Crystal record: VTaWC3 (P3m1)

This crystal was modelled from VTaNbC3 (P3m1; itself made from TaC by substitution) by replacing Nb by W.

The geometry is from PBEsol (VASP, 520 eV cutoff) under symmetry constraints. Values from the machine-learned potential SevenNet-l3i5 follow a separate relaxation.

Computing times, on virtual CPUs of a shared server
Method | k-points | One run
PBEsol (VASP) | 14×14×5 | not given
r2SCAN (GPAW) | 14×14×5 | 3.6 min on 2 CPUs
SevenNet-l3i5 | n/a | 1.6 s on 1 CPU
One run is the wall time to compute the 6-atom cell from scratch, at fixed geometry with those k-points, plus any analysis of its bands, orbitals and charges, which differs between methods.

The density of states is a broadened average over interpolated bands, and can be 20% or more from the value at the Fermi level itself. The formation energy's elemental references include diamond-cubic C.

data_VTaWC3
_symmetry_space_group_name_H-M 'P3m1'
_symmetry_Int_Tables_number 156
_cell_length_a 3.057
_cell_length_b 3.057
_cell_length_c 7.433
_cell_angle_alpha 90
_cell_angle_beta 90
_cell_angle_gamma 120
loop_
_atom_site_label
_atom_site_fract_x
_atom_site_fract_y
_atom_site_fract_z
C1 0.3333 0.6667 0.8201
C2 0 0 0.5091
C3 0.6667 0.3333 0.1713
V1 0.6667 0.3333 0.6652
W1 0.3333 0.6667 0.3409
Ta1 0 0 0.9934

Formation energy (eV/atom): PBEsol gives −0.326, SevenNet-l3i5 gives −0.302
Volume per atom (Å³): PBEsol gives 10.03, SevenNet-l3i5 gives 10.26
Bulk modulus (GPa): SevenNet-l3i5 gives 300
Density of states at E_F (states/eV per atom): PBEsol gives 0.47

It has no band gap in PBEsol, and the states at the Fermi level are mainly V d and W d.

At 0 K, SevenNet-l3i5 finds it unstable, with imaginary vibration in a supercell of 24 atoms (down to 51i cm⁻¹).